Orthorhombic Ag3Cu from first principles

The starting structure is a calculated one from the Alexandria database (agm003192542).

How was it computed?
We optimised the atoms and lattice with plane-wave r2SCAN, keeping the symmetry. For comparison we relaxed it with the hybrid HSE06.

Computing times, on virtual CPUs of a shared AMD EPYC server
Method | k-points | One run
r2SCAN | 14×8×8 | 85 s on 1 CPU
r2SCAN+D4 | 14×8×8 | 56 s on 1 CPU
HSE06 | 11×7×7 | 68 s on 4 CPUs
One run is the wall time to compute the 4-atom cell from scratch, at fixed geometry with those k-points, plus any analysis of its bands, orbitals and charges, which differs between methods.

The plasma energy is the unscreened one, from the bands' slopes on the Fermi surface, which was sampled on a fine grid of its own, and not on the k-mesh. It is not the plasmon's energy, which is shifted by transitions between bands. Among metals that have been measured, Drude fits to optical data mostly come within 10% of such values for simple and noble metals. They are up to about 40% lower for transition metals and their compounds, and lower still for strongly correlated ones. The mean over directions is a root mean square. The resistivity is only the part that phonons cause in a perfect, ordered crystal, by the Boltzmann equation with harmonic phonons and no thermal expansion. In tests, half of 74 compounds measured 1.1 to 2 times r2SCAN's value, or 1.2 to 2.1 times PBEsol's, in part from their defects. A quarter measured more, carbides often several times as much, and a few about a third less than was computed. The mean over directions is the inverse of the mean conductivity, and is near a polycrystal's value. HSE06 tends to make a metal's bands too wide and its moments too large, so a GGA is often nearer to measurement.

Where are the atoms?
The crystal is orthorhombic, Pmm2 (No. 25), with a = 2.853 Å, b = 4.598 Å, c = 4.869 Å. Its sites are Cu 1a (0, 0, 0.000); Ag 1b (0, 1/2, 0.329), 1c (1/2, 0, 0.501), 1d (1/2, 1/2, 0.841).

What does the calculation predict?
Formation energy (eV/atom): r2SCAN gives 0.099, HSE06 gives 0.067
Volume per atom (Å³): r2SCAN gives 15.97, HSE06 gives 16.46
Resistivity from phonons at 300 K (mean over directions), in μΩ cm: r2SCAN gives 3.14
Drude plasma energy (mean over directions), in eV: r2SCAN gives 8.91

It has no band gap in r2SCAN. It has none in HSE06 either.

What is known of its stability?
At 0 K, r2SCAN finds no imaginary vibration in a supercell of 180 atoms. In r2SCAN it is unstable against its elements.